Rb2RuI6 (Fm-3m)

The starting structure is a calculated one, made by putting other elements into a structure from the Materials Project or the Crystallography Open Database and relaxing it with the learned potential PET-OMat.

Method
VASP relaxed the cell in r2SCAN, with PBE PAW potentials (Rb_sv, Ru_pv, I), a 450 eV cutoff, Gaussian smearing of 0.1 eV. A copy was also relaxed with PBEsol (GPAW) and the machine-learned potential MACE-MPA-0.

Computing times, on virtual CPUs of a shared Intel Xeon server
Method | k-points | One run
r2SCAN (VASP) | 5×5×5 | not given
r2SCAN (GPAW) | 5×5×5 | 13 min on 8 CPUs
PBEsol (GPAW) | 5×5×5 | 2.6 min on 4 CPUs
SCAN+rVV10 (VASP) | 5×5×5 | not given
MS2 (VASP) | 5×5×5 | not given
HSE06 (Quantum ESPRESSO) | 3×3×3 | not given
MACE-MPA-0 | n/a | 1.2 s on 1 CPU
PBEsol+DMFT (w2dynamics) | 6×6×6 | not given
One run is the wall time to compute the 9-atom cell from scratch, at fixed geometry with those k-points, plus any analysis of its bands, orbitals and charges, which differs between methods. DMFT's k-points and times are for primitive cells, which can have fewer atoms, and one run covers its bands and all the iterations of its loop.

r2SCAN often misses the gap of magnetic compounds like this one. The formation energy's elemental references include the I2 molecule. Bulk Rb2RuI6 was computed with parallel spins. At its relaxed geometry under PBEsol, one antiparallel start ends about 20 meV per magnetic atom higher, and no other order was tried. A review of the runs doubts the spin moment per atom from PBEsol (GPAW), as the smearing may have much effect on the result.

Structure
{"space_group": "Fm-3m (No. 225)", "abc_angstrom": [11.316, 11.316, 11.316], "angles": [90, 90, 90], "sites": [["Rb", "8c", 0.25, 0.25, 0.25], ["Ru", "4a", 0, 0, 0], ["I", "24e", 0, 0, 0.2394]]}

Properties
Property | r2SCAN | PBEsol | MACE-MPA-0
Formation energy (eV/atom) | −0.988 | −0.892 | −0.867
Spin moment per atom (μB) | 0.22 | 0.22 | n/a
Volume per atom (Å³) | 40.26 | 37.32 | 41.99
Bulk modulus (GPa) | n/a | n/a | 8

It has no band gap in r2SCAN. The hybrid revPBE0 in the program VASP has no result, as it ends with partly filled bands, in which exact exchange at long range can trap a run. The hybrid HSE06 in the program VASP has no result, as it failed a test of convergence. Dynamical mean-field theory (PBEsol+DMFT in w2dynamics; U = 4.8 eV and J = 0.62 eV on Ru d; a static U of 3 eV on I p) describes the paramagnet at 600 K. Such results depend on U and J, and a gap is typically 0.6 eV off. The paramagnet is an insulator, whose states are 35% Ru d just below the gap and 80% just above. It has a gap of about 0.3 eV and unscreened d moments of up to 1.8 μB.

Stability
At 0 K, MACE-MPA-0 finds a vibration that is very soft or unstable.